Relaxed structures: HfZrN2

The amount of Pb in HfZrN2 was varied, by putting it in place of one Hf atom in cells of 32 and 16 atoms. In each cell the atoms and the lattice relaxed.

HfZrN2 (Pmma), relaxed in PBE (VASP):
{"group": "Pmma", "cell": {"a": 5.47, "b": 3.171, "c": 5.493}, "sites": [["Hf", "2e", 0.25, 0, 0.3329], ["N", "2a", 0, 0, 0], ["N", "2d", 0, 0.5, 0.5], ["Zr", "2f", 0.25, 0.5, 0.8338]]}

Pb substituting for Hf in HfZrN2 (Pmma), 12.5% Pb, relaxed in r2SCAN (VASP):
{"group": "Fmm2", "cell": {"a": 10.988, "b": 12.781, "c": 11.053}, "sites": [["Hf", "4a", 0, 0, 0.4604], ["Hf", "8b", 0.25, 0.25, 0.2853], ["Hf", "8c", 0, 0.2485, 0.4565], ["Hf", "8d", 0.2472, 0, 0.7981], ["N", "8d", 0.1234, 0, 0.6282], ["N", "8d", 0.1339, 0, 0.1444], ["N", "16e", 0.1244, 0.1251, 0.3755], ["N", "16e", 0.1247, 0.2483, 0.1213], ["N", "16e", 0.1318, 0.1396, 0.8673], ["Pb", "4a", 0, 0, 0.9578], ["Zr", "8c", 0, 0.1221, 0.2099], ["Zr", "8c", 0, 0.1274, 0.7075], ["Zr", "16e", 0.2498, 0.1227, 0.0414]]}

Pb substituting for Hf in HfZrN2 (Pmma), 12.5% Pb, relaxed in PBE (VASP):
{"group": "Fmm2", "cell": {"a": 11.021, "b": 12.825, "c": 11.096}, "sites": [["Hf", "4a", 0, 0, 0.4604], ["Hf", "8b", 0.25, 0.25, 0.2856], ["Hf", "8c", 0, 0.2487, 0.4563], ["Hf", "8d", 0.2469, 0, 0.7972], ["N", "8d", 0.1235, 0, 0.6278], ["N", "8d", 0.1338, 0, 0.1438], ["N", "16e", 0.1245, 0.1249, 0.3756], ["N", "16e", 0.1246, 0.2483, 0.1216], ["N", "16e", 0.1316, 0.1388, 0.8674], ["Pb", "4a", 0, 0, 0.9586], ["Zr", "8c", 0, 0.1224, 0.2101], ["Zr", "8c", 0, 0.1275, 0.7074], ["Zr", "16e", 0.2498, 0.1234, 0.0415]]}

Pb substituting for Hf in HfZrN2 (Pmma), 25% Pb, relaxed in r2SCAN (VASP):
{"group": "Fmm2", "cell": {"a": 6.451, "b": 11.069, "c": 11.17}, "sites": [["Hf", "4a", 0, 0, 0.7954], ["Hf", "8c", 0, 0.2445, 0.4573], ["N", "8c", 0, 0.1227, 0.6259], ["N", "8c", 0, 0.1347, 0.1084], ["N", "16e", 0.2255, 0.1315, 0.8823], ["Pb", "4a", 0, 0, 0.2903], ["Zr", "8b", 0.25, 0.25, 0.2099], ["Zr", "8d", 0.2446, 0, 0.041]]}

Pb substituting for Hf in HfZrN2 (Pmma), 25% Pb, relaxed in PBE (VASP):
{"group": "Fmm2", "cell": {"a": 6.48, "b": 11.097, "c": 11.211}, "sites": [["Hf", "4a", 0, 0, 0.7954], ["Hf", "8c", 0, 0.2439, 0.4578], ["N", "8c", 0, 0.1228, 0.6262], ["N", "8c", 0, 0.1345, 0.1091], ["N", "16e", 0.2256, 0.1316, 0.8819], ["Pb", "4a", 0, 0, 0.2907], ["Zr", "8b", 0.25, 0.25, 0.2092], ["Zr", "8d", 0.2442, 0, 0.0409]]}
